Computed properties of Ti4FePd3 (P4/mmm)

The starting structure is a calculated one from the Alexandria database (agm005980925).

We optimised the atoms and lattice with plane-wave r2SCAN in VASP, keeping the symmetry. For comparison we relaxed it with PBEsol (VASP) and the machine-learned potential SevenNet-0.

Computing times, on virtual CPUs of a shared AMD EPYC server
Method | k-points | One run
r2SCAN (VASP) | 12×12×3 | not given
r2SCAN (GPAW) | 12×12×3 | 3.5 min on 8 CPUs
PBEsol (VASP) | 12×12×3 | not given
TM (VASP) | 12×12×3 | not given
SevenNet-0 | n/a | under 1 s on 1 CPU
One run is the wall time to compute the 8-atom cell from scratch, at fixed geometry with those k-points, plus any analysis of its bands, orbitals and charges, which differs between methods.

The properties listed below are for a state with no moment on Fe. The density of states is a broadened average over interpolated bands, and can be 20% or more from the value at the Fermi level itself.

The crystal is tetragonal (P4/mmm). Its primitive cell in POSCAR format:
Ti4FePd3
1.0
2.8632 0 0
0 2.8632 0
0 0 14.4064
Ti Fe Pd
4 1 3
Direct
0 0 0.1046
0 0 0.8954
0 0 0.3692
0 0 0.6308
0.5 0.5 0
0.5 0.5 0.5
0.5 0.5 0.2347
0.5 0.5 0.7653

Property | Method and value
Formation energy (eV/atom) | r2SCAN gives −0.449, PBEsol gives −0.528, SevenNet-0 gives −0.570
Volume per atom (Å³) | r2SCAN gives 14.76, PBEsol gives 14.37, SevenNet-0 gives 15.05
Bulk modulus (GPa) | SevenNet-0 gives 158
Density of states at E_F (states/eV per atom) | r2SCAN gives 0.95, PBEsol gives 1.00

It has no band gap in r2SCAN, and the states at the Fermi level are mainly Ti d.

At 0 K, SevenNet-0 finds it unstable, with imaginary vibration in a supercell of 32 atoms (down to 60i cm⁻¹).